Ga5PAs2Sb2 (Imm2)

The starting structure is that of GaAs (F-43m), with 2/5 of the As replaced by Sb and 1/5 of the As replaced by P in one ordered arrangement.

VASP relaxed the cell in PBE, with PBE PAW potentials (P, Ga_d, As, Sb), a 450 eV cutoff, Gaussian smearing of 0.02 eV. A copy was also relaxed with the machine-learned potential PET-MAD-S 1.6.

Computing times, on virtual CPUs of a shared server
Method | k-points | One run
PBE (VASP) | 6×6×6 | 4 min on 2 CPUs
r2SCAN (VASP) | 6×6×6 | 9.9 min on 2 CPUs
PET-MAD-S 1.6 | n/a | under 1 s on 1 CPU
One run is the wall time to compute the 10-atom cell from scratch, at fixed geometry with those k-points, plus any analysis of its bands, orbitals and charges, which differs between methods.

The formation energy's elemental references include orthorhombic P. The hardness isn't simulated, but is estimated as 0.151 times the shear modulus, by Teter's empirical rule. In tests on known covalent crystals, that was typically within 20% of the measured hardness, and at times 50% off. It leaves out the hardening of real samples by alloying, dopants and other defects.

The crystal is orthorhombic (Imm2). Its primitive cell in POSCAR format:
Ga5PAs2Sb2
1.0
-4.1676 0 0
0 0 -5.8536
2.0838 -10.4403 -2.9268
P Ga As Sb
1 5 2 2
Direct
0.5 0.2535 0
0 0.0255 0
0.4097 0.5989 0.8195
0.807 0.1694 0.6139
0.193 0.7834 0.3861
0.5903 0.4183 0.1805
0.9077 0.8432 0.8153
0.0923 0.6585 0.1847
0.3039 0.4457 0.6079
0.6961 0.0536 0.3921

Property | PBE | PET-MAD-S 1.6
Formation energy (eV/atom) | −0.256 | −0.344
Volume per atom (Å³) | 25.47 | 24.53
Bulk modulus (GPa) | 55 | 59
Vickers hardness estimate (GPa) | 5.4 | 5.7
Shear modulus (GPa) | 36 | 38
Debye temperature from elasticity (K) | 300 | 306
Highest TO phonon at Γ (cm⁻¹) | 324 | 337

It has no band gap in PBE.

At 0 K, PBE finds no imaginary vibration at the zone centre.